Relaxed structures: Cu7Zn

One point defect at a time was put into Cu7Zn: Cu vacancy (next to 12 Cu); Cu vacancy (next to 10 Cu and 2 Zn); Zn vacancy. The perfect cell has 32 atoms. Its lattice was held, and the atoms relaxed.

Cu7Zn (Fm-3m), relaxed in r2SCAN+D3(BJ)-ATM:
{"group": "Fm-3m", "cell": {"a": 7.173}, "sites": [["Cu", "4a", 0, 0, 0], ["Cu", "24d", 0, 0.25, 0.25], ["Zn", "4b", 0, 0, 0.5]]}

A neutral Cu vacancy (next to 12 Cu) in Cu7Zn (Fm-3m), 32-atom cell, relaxed in r2SCAN:
{"group": "Pm-3m", "cell": {"a": 7.201}, "sites": [["Cu", "3c", 0, 0.5, 0.5], ["Cu", "12i", 0, 0.2474, 0.2474], ["Cu", "12j", 0.2494, 0.2494, 0.5], ["Zn", "1b", 0.5, 0.5, 0.5], ["Zn", "3d", 0, 0, 0.5]]}

A neutral Cu vacancy (next to 12 Cu) in Cu7Zn (Fm-3m), 32-atom cell, relaxed in PBEsol:
{"group": "Pm-3m", "cell": {"a": 7.174}, "sites": [["Cu", "3c", 0, 0.5, 0.5], ["Cu", "12i", 0, 0.2474, 0.2474], ["Cu", "12j", 0.2494, 0.2494, 0.5], ["Zn", "1b", 0.5, 0.5, 0.5], ["Zn", "3d", 0, 0, 0.5]]}

A neutral Cu vacancy (next to 12 Cu) in Cu7Zn (Fm-3m), 32-atom cell, relaxed in r2SCAN+D3(BJ)-ATM:
{"group": "Pm-3m", "cell": {"a": 7.173}, "sites": [["Cu", "3c", 0, 0.5, 0.5], ["Cu", "12i", 0, 0.2472, 0.2472], ["Cu", "12j", 0.2494, 0.2494, 0.5], ["Zn", "1b", 0.5, 0.5, 0.5], ["Zn", "3d", 0, 0, 0.5]]}

A neutral Cu vacancy (next to 10 Cu and 2 Zn) in Cu7Zn (Fm-3m), 32-atom cell, relaxed in r2SCAN:
{"group": "Cmmm", "cell": {"a": 10.183, "b": 10.183, "c": 7.201}, "sites": [["Cu", "2a", 0, 0, 0], ["Cu", "2c", 0, 0.5, 0.5], ["Cu", "2d", 0, 0, 0.5], ["Cu", "4e", 0.25, 0.25, 0], ["Cu", "4f", 0.25, 0.25, 0.5], ["Cu", "4h", 0.2496, 0.5, 0.5], ["Cu", "4i", 0, 0.2531, 0], ["Cu", "16r", 0.1237, 0.3758, 0.2487], ["Cu", "16r", 0.1255, 0.1252, 0.2486], ["Zn", "4g", 0.2431, 0.5, 0], ["Zn", "4j", 0, 0.2502, 0.5]]}

A neutral Cu vacancy (next to 10 Cu and 2 Zn) in Cu7Zn (Fm-3m), 32-atom cell, relaxed in PBEsol:
{"group": "Cmmm", "cell": {"a": 10.146, "b": 10.146, "c": 7.174}, "sites": [["Cu", "2a", 0, 0, 0], ["Cu", "2c", 0, 0.5, 0.5], ["Cu", "2d", 0, 0, 0.5], ["Cu", "4e", 0.25, 0.25, 0], ["Cu", "4f", 0.25, 0.25, 0.5], ["Cu", "4h", 0.2496, 0.5, 0.5], ["Cu", "4i", 0, 0.2531, 0], ["Cu", "16r", 0.1236, 0.3758, 0.2487], ["Cu", "16r", 0.1255, 0.1252, 0.2485], ["Zn", "4g", 0.2429, 0.5, 0], ["Zn", "4j", 0, 0.2501, 0.5]]}

A neutral Cu vacancy (next to 10 Cu and 2 Zn) in Cu7Zn (Fm-3m), 32-atom cell, relaxed in r2SCAN+D3(BJ)-ATM:
{"group": "Cmmm", "cell": {"a": 10.144, "b": 10.144, "c": 7.173}, "sites": [["Cu", "2a", 0, 0, 0], ["Cu", "2c", 0, 0.5, 0.5], ["Cu", "2d", 0, 0, 0.5], ["Cu", "4e", 0.25, 0.25, 0], ["Cu", "4f", 0.25, 0.25, 0.5], ["Cu", "4h", 0.2496, 0.5, 0.5], ["Cu", "4i", 0, 0.2533, 0], ["Cu", "16r", 0.1236, 0.376, 0.2484], ["Cu", "16r", 0.1255, 0.1252, 0.2485], ["Zn", "4g", 0.243, 0.5, 0], ["Zn", "4j", 0, 0.2502, 0.5]]}

A neutral Zn vacancy in Cu7Zn (Fm-3m), 32-atom cell, relaxed in r2SCAN:
{"group": "Pm-3m", "cell": {"a": 7.201}, "sites": [["Cu", "1a", 0, 0, 0], ["Cu", "3c", 0, 0.5, 0.5], ["Cu", "12i", 0, 0.2513, 0.2513], ["Cu", "12j", 0.2543, 0.2543, 0.5], ["Zn", "3d", 0, 0, 0.5]]}

A neutral Zn vacancy in Cu7Zn (Fm-3m), 32-atom cell, relaxed in PBEsol:
{"group": "Pm-3m", "cell": {"a": 7.174}, "sites": [["Cu", "1a", 0, 0, 0], ["Cu", "3c", 0, 0.5, 0.5], ["Cu", "12i", 0, 0.2513, 0.2513], ["Cu", "12j", 0.2544, 0.2544, 0.5], ["Zn", "3d", 0, 0, 0.5]]}

A neutral Zn vacancy in Cu7Zn (Fm-3m), 32-atom cell, relaxed in r2SCAN+D3(BJ)-ATM:
{"group": "Pm-3m", "cell": {"a": 7.173}, "sites": [["Cu", "1a", 0, 0, 0], ["Cu", "3c", 0, 0.5, 0.5], ["Cu", "12i", 0, 0.2513, 0.2513], ["Cu", "12j", 0.2545, 0.2545, 0.5], ["Zn", "3d", 0, 0, 0.5]]}
